FePd2Pt (Pmmm)

FePd2Pt was modelled from FeCo2Pt (Pmmm; itself made from NiPt by substitution) by replacing Co by Pd.

We optimised the atoms and lattice with plane-wave PBEsol in VASP, keeping the symmetry. We then ran r2SCAN (VASP) on the result. For comparison we relaxed it with the machine-learned potential PET-OMat-S.

Computing times, on virtual CPUs of a shared server
Method | k-points | One run
PBEsol (VASP) | 14×10×7 | 3.1 min on 2 CPUs
r2SCAN (VASP) | 14×10×7 | 5.5 min on 4 CPUs
PET-OMat-S | n/a | under 1 s on 1 CPU
One run is the wall time to compute the 4-atom cell from scratch, at fixed geometry with those k-points, plus any analysis of its bands, orbitals and charges, which differs between methods.

The density of states is a broadened average over interpolated bands, and can be 20% or more from the value at the Fermi level itself. The Fermi velocity is from interpolated bands, which at times puts it 10 to 20% too low. Bulk FePd2Pt was computed with parallel spins. At its relaxed geometry under PBEsol, the lower of two antiparallel starts ends within 15 meV per magnetic atom, so the true order is left open.

The crystal is orthorhombic (Pmmm). Its primitive cell in POSCAR format:
FePd2Pt
1.0
2.7024 0 0
0 3.8262 0
0 0 5.4491
Fe Pd Pt
1 2 1
Direct
0 0 0
0.5 0.5 0.2416
0.5 0.5 0.7584
0 0 0.5

At 0 K, PET-OMat-S finds no imaginary vibration in a supercell of 64 atoms.

Property | Method and value
Formation energy (eV/atom) | PBEsol gives −0.075, PET-OMat-S gives −0.099
Spin moment per atom (μB) | PBEsol gives 0.99, r2SCAN gives 1.05
Volume per atom (Å³) | PBEsol gives 14.09, PET-OMat-S gives 14.16
Bulk modulus (GPa) | PET-OMat-S gives 107
Density of states at E_F (states/eV per atom) | PBEsol gives 0.97, r2SCAN gives 0.74
Mean Fermi velocity (10⁵ m/s) | PBEsol gives 3.2, r2SCAN gives 3.9

It has no band gap in PBEsol, and the states at the Fermi level are mainly Pd d, Pt d and Fe d. The force field EAM disagrees on the bulk modulus, giving 227 GPa.